Relaxed structures: In2PAs

Films of In2PAs were cut with (100) or (110) faces. Each has the bulk's composition, and bare surfaces. The in-plane lattice was held at the bulk's, and all atoms relaxed.

In2PAs (Pca21), relaxed in r2SCAN+rVV10:
{"group": "Pca2_1", "cell": {"a": 7.313, "b": 7.319, "c": 7.304}, "sites": [["As", "4a", 0.137, 0.1152, 0.3612], ["In", "4a", 0.1493, 0.4114, 0.8417], ["In", "4a", 0.1654, 0.9018, 0.6554], ["P", "4a", 0.1432, 0.6042, 0.1417]]}

The (100) surface of In2PAs (Pca21), 10.9 Å film, relaxed in r2SCAN+rVV10:
24
Lattice="7.3181 0 0 0 7.306 0 0 0 21.9963" pbc="T T F"
As 6.493 4.743 6.199
P 2.895 6.18 6.284
In 4.197 0.751 7.204
In 0.599 2.936 7.327
In 0.782 6.21 7.694
In 4.399 4.778 7.824
P 2.958 2.655 8.238
As 6.563 0.972 8.307
As 0.806 4.662 10.034
P 4.385 6.263 10.074
In 2.97 1.141 10.425
In 6.556 2.545 10.564
In 6.556 6.198 11.433
In 2.97 4.794 11.571
P 4.385 2.61 11.922
As 0.806 1.009 11.963
As 6.563 4.625 13.689
P 2.958 6.308 13.759
In 4.399 1.125 14.172
In 0.782 2.557 14.303
In 0.599 6.589 14.669
In 4.197 4.404 14.792
P 2.895 2.527 15.713
As 6.493 1.09 15.797

The (110) surface of In2PAs (Pca21), 10.3 Å film, relaxed in r2SCAN:
32
Lattice="7.3389 0 0 0 10.3966 0 0 0 22.9571" pbc="T T F"
P 6.289 5.173 6.376
In 2.887 10.327 7.16
As 5.435 10.161 7.25
In 6.004 7.574 7.403
P 2.593 2.619 7.557
In 0.859 4.464 7.787
In 4.764 3.987 8.263
As 0.982 9.208 8.579
As 4.354 6.515 9.12
In 1.129 1.406 9.469
In 5.008 0.219 9.975
P 6.191 2.48 10.01
As 1.004 5.39 10.24
In 2.334 7.655 10.338
In 6.102 6.548 11.062
P 2.775 1.277 11.379
P 6.444 9.129 11.578
In 2.433 3.858 11.895
In 6.004 2.751 12.619
As 4.673 5.016 12.717
P 2.522 7.926 12.947
In 1.338 10.187 12.982
In 4.799 9 13.489
As 0.685 3.891 13.837
As 4.652 1.198 14.378
In 1.094 6.419 14.694
In 4.528 5.942 15.17
P 6.263 7.787 15.4
In 2.335 2.832 15.554
As 1.766 0.245 15.707
In 6.556 0.079 15.797
P 2.62 5.233 16.581

The (110) surface of In2PAs (Pca21), 10.3 Å film, relaxed in PBEsol:
32
Lattice="7.2811 0 0 0 10.3211 0 0 0 22.9571" pbc="T T F"
P 6.214 5.127 6.404
In 2.86 10.186 7.223
As 5.423 10.091 7.295
In 5.981 7.507 7.443
P 2.587 2.569 7.552
In 0.843 4.398 7.798
In 4.709 3.948 8.286
As 0.905 9.157 8.657
As 4.282 6.471 9.116
In 1.162 1.433 9.501
In 4.961 0.222 9.99
P 6.158 2.483 9.999
As 1.006 5.335 10.236
In 2.303 7.624 10.378
In 6.055 6.492 11.037
P 2.802 1.269 11.419
P 6.442 9.061 11.538
In 2.415 3.839 11.92
In 5.943 2.706 12.58
As 4.646 4.996 12.721
P 2.517 7.847 12.958
In 1.321 10.109 12.967
In 4.802 8.897 13.456
As 0.641 3.86 13.841
As 4.545 1.174 14.3
In 1.068 6.382 14.672
In 4.483 5.933 15.159
P 6.228 7.761 15.406
In 2.34 2.823 15.514
In 6.5 0.145 15.734
As 1.783 0.24 15.662
P 2.573 5.204 16.553

The (110) surface of In2PAs (Pca21), 10.3 Å film, relaxed in r2SCAN+rVV10:
32
Lattice="7.306 0 0 0 10.3455 0 0 0 22.9571" pbc="T T F"
P 6.259 5.16 6.385
In 2.864 10.256 7.174
As 5.408 10.135 7.261
In 6.006 7.557 7.425
P 2.582 2.599 7.562
In 0.857 4.446 7.792
In 4.74 3.973 8.272
As 0.967 9.152 8.607
As 4.339 6.498 9.122
In 1.121 1.405 9.474
In 4.964 0.221 9.978
P 6.159 2.474 10.009
As 1.004 5.358 10.243
In 2.332 7.619 10.356
In 6.082 6.517 11.065
P 2.764 1.262 11.384
P 6.417 9.093 11.573
In 2.429 3.838 11.892
In 5.985 2.736 12.601
As 4.657 4.996 12.714
P 2.506 7.88 12.948
In 1.311 10.134 12.979
In 4.774 8.95 13.483
As 0.686 3.857 13.835
As 4.62 1.203 14.35
In 1.087 6.381 14.685
In 4.51 5.909 15.165
P 6.235 7.755 15.395
In 2.353 2.798 15.532
As 1.755 0.22 15.696
In 6.517 0.099 15.783
P 2.606 5.195 16.572
